TlMgSbBr6 (P-31m)

TlMgSbBr6 was derived from TlCdSbBr6 (P312) by replacing Cd by Mg, then rearranging the Mg and Sb atoms into a pattern of space group P-31m.

We optimised the atoms and lattice with plane-wave HSE06 in VASP, keeping the symmetry. For comparison we relaxed it with r2SCAN (VASP).

Computing times, on virtual CPUs of a shared Intel Xeon server
Method | k-points | One run
HSE06 (VASP) | 2×2×1 | 7.7 min on 2 CPUs
r2SCAN (VASP) | 3×3×2 | 6 min on 2 CPUs
MS2 (VASP) | 3×3×2 | 12 min on 2 CPUs
SCAN+rVV10 (VASP) | 3×3×2 | 5.7 min on 6 CPUs
r2SCAN0 (VASP) | 2×2×1 | 5.2 min on 4 CPUs
One run is the wall time to compute the 18-atom cell from scratch, at fixed geometry with those k-points, plus any analysis of its bands, orbitals and charges, which differs between methods. Semilocal runs correct the energies, forces and stresses of HSE06 (VASP) for a coarse k-mesh, and a single run's time leaves them out.

Spin-orbit coupling is left out of the properties listed below, though the crystal holds Sb and Tl. The formation energy's elemental references include the Br2 molecule. The HSE06 k-mesh is coarse, which can put its gap about 0.05 eV off.

The crystal is trigonal (P-31m). Its primitive cell in fractional coordinates:
a, b, c = 7.079, 7.079, 15.968 Å; α, β, γ = 90°, 90°, 120°
Br 0.0145 0.3859 0.1543
Br 0.0145 0.3625 0.6476
Br 0.6358 0.6286 0.1543
Br 0.6592 0.6519 0.6476
Br 0.3931 0.0072 0.1543
Br 0.3698 0.0072 0.6476
Br 0.6358 0.0072 0.3457
Br 0.6592 0.0072 0.8524
Br 0.3931 0.3859 0.3457
Br 0.3698 0.3625 0.8524
Br 0.0145 0.6286 0.3457
Br 0.0145 0.6519 0.8524
Mg 0.3478 0.6739 0.25
Mg 0.6812 0.3406 0.25
Sb 0.3478 0.6739 0.75
Sb 0.6812 0.3406 0.75
Tl 0.0145 0.0072 0.0599
Tl 0.0145 0.0072 0.4401

At 0 K, PBEsol in the program VASP finds no imaginary vibration at the zone centre. In HSE06 another ordering, of space group P-31c, lies 36 meV/atom lower.

Band gap (eV): HSE06 gives 2.07, r2SCAN gives 1.60
Formation energy (eV/atom): HSE06 gives −1.064, r2SCAN gives −1.168
Volume per atom (Å³): HSE06 gives 38.50, r2SCAN gives 35.64
Harmonic-mean electron mass (m_e): r2SCAN gives 0.854

In HSE06 the gap is direct in this ordered cell. r2SCAN0 typically makes a semiconductor's gap 0.7 eV too wide. The hybrid r2SCAN0 in the program VASP disagrees on the band gap, giving 2.93 eV. The machine-learned potential PET-OMat-S has no result, as it relaxes the crystal to another structure.